Computed properties of Na3AgH4O4 (Cm)

The starting structure is that of NaOH (P2_1/m), with 1/4 of the Na replaced by Ag in one ordered arrangement.

The geometry is from PBEsol (VASP, 520 eV cutoff) under symmetry constraints. Single-point runs followed with the hybrid HSE06@PBE (GPAW), r2SCAN+rVV10 (VASP) and RPBE (GPAW).

Computing times, on virtual CPUs of a shared server
Method | k-points | One run
PBEsol (VASP) | 5×5×8 | not given
RPBE (GPAW) | 5×5×8 | 3.7 min on 2 CPUs
r2SCAN+rVV10 (VASP) | 5×5×8 | not given
HSE06@PBE (GPAW) | 3×3×4 | 5.1 min on 2 CPUs
One run is the wall time to compute the 12-atom cell from scratch, at fixed geometry with those k-points, plus any analysis of its bands, orbitals and charges, which differs between methods.

A machine-learned potential finds that this structure, once disturbed, distorts and gains at least 19 meV per atom.

The crystal is monoclinic, Cm (No. 8), with a = 10.844 Å, b = 6.937 Å, c = 3.383 Å, β = 103.7°. Its sites are H 2a (0.3220, 0, 0.022), 4b (0.4148, 0.249, 0.024), 2a (0.8357, 0, 0.933); O 4b (0.0030, 0.252, 0.183), 2a (0.2725, 0, 0.740), 2a (0.7425, 0, 0.853); Na 2a (0.5189, 0, 0.688), 4b (0.2180, 0.268, 0.334); Ag 2a (0.0369, 0, 0.682). Ag has 5 O at 2.40 to 2.52 Å.

Property | Method and value
Band gap (eV) | PBEsol gives 1.02, HSE06@PBE gives 2.78, r2SCAN+rVV10 gives 1.53, RPBE gives 1.33
Formation energy (eV/atom) | PBEsol gives −1.130
Volume per atom (Å³) | PBEsol gives 10.30
Harmonic-mean electron mass (m_e) | PBEsol gives 0.411, RPBE gives 0.442

In PBEsol the gap is indirect; the valence edge is mainly Ag d and O p. The machine-learned potential SevenNet-l3i5 has no result, as it relaxes the parent to another structure.